Computed properties of PGaSO6 (P312)

This crystal was derived from BiGaTeO6 (P312) by replacing Te by S, then replacing Bi by P.

Method
Our DFT code relaxed the cell in r2SCAN, with our DFT code's soft PAW datasets, plane waves to 500 eV, Gaussian smearing of 0.02 eV. That geometry also served for the hybrid HSE06 (VASP). A copy was also relaxed with PBEsol (our DFT code).

Computing times, on virtual CPUs of a shared AMD EPYC server
Method | k-points | One run
r2SCAN (our DFT code) | 6×6×5 | 40 s on 1 CPU
PBEsol (our DFT code) | 6×6×5 | 20 s on 1 CPU
r2SCAN+D3(BJ) (our DFT code) | 6×6×5 | 19 s on 1 CPU
HSE06 (VASP) | 3×3×3 | not given
r2SCAN0 (our DFT code) | 3×3×3 | 38 s on 1 CPU
RPA@r2SCAN (VASP) | n/a | not given
One run is the wall time to compute the 9-atom cell from scratch, at fixed geometry with those k-points, plus any analysis of its bands, orbitals and charges, which differs between methods. The RPA's time for a cell covers about twenty starts of its program, on the primitive cell and several k-meshes, which count as one run.

A machine-learned potential finds that this structure, once disturbed, distorts and gains at least 640 meV per atom. The formation energy's elemental references include orthorhombic P and the S8 molecule.

Properties
Property | r2SCAN | HSE06 | PBEsol
Band gap (eV) | 1.20 | 2.02 | 0.85
Formation energy (eV/atom) | −0.924 | n/a | −0.993
Volume per atom (Å³) | 9.53 | n/a | 9.49
Harmonic-mean electron mass (m_e) | 0.541 | n/a | 0.551
Harmonic-mean hole mass (m_e) | 0.47 | n/a | 0.48

In r2SCAN the valence edge is mainly O p and P s; the conduction edge is mainly P p and O p. r2SCAN0 typically makes a semiconductor's gap 0.7 eV too wide. The hybrid r2SCAN0 in our DFT code disagrees on the band gap, giving 2.82 eV.

Stability
At 0 K, r2SCAN finds it unstable, with imaginary vibration at the zone centre (down to 432i cm⁻¹). The RPA's numerical error is about 5 meV per atom in a crystal with a clear gap and 15 in one without, or at times three times that, so it doesn't resolve smaller differences. In RPA@r2SCAN (VASP), at the r2SCAN geometry, this crystal's formation energy from the elements is −0.924 eV/atom.

Structure
data_PGaSO6
_symmetry_space_group_name_H-M 'P312'
_symmetry_Int_Tables_number 149
_cell_length_a 4.765
_cell_length_b 4.765
_cell_length_c 4.365
_cell_angle_alpha 90
_cell_angle_beta 90
_cell_angle_gamma 120
loop_
_atom_site_label
_atom_site_fract_x
_atom_site_fract_y
_atom_site_fract_z
O1 0.3805 0.0381 0.2784
Ga1 0.3333 0.6667 0.5
S1 0.6667 0.3333 0.5
P1 0 0 0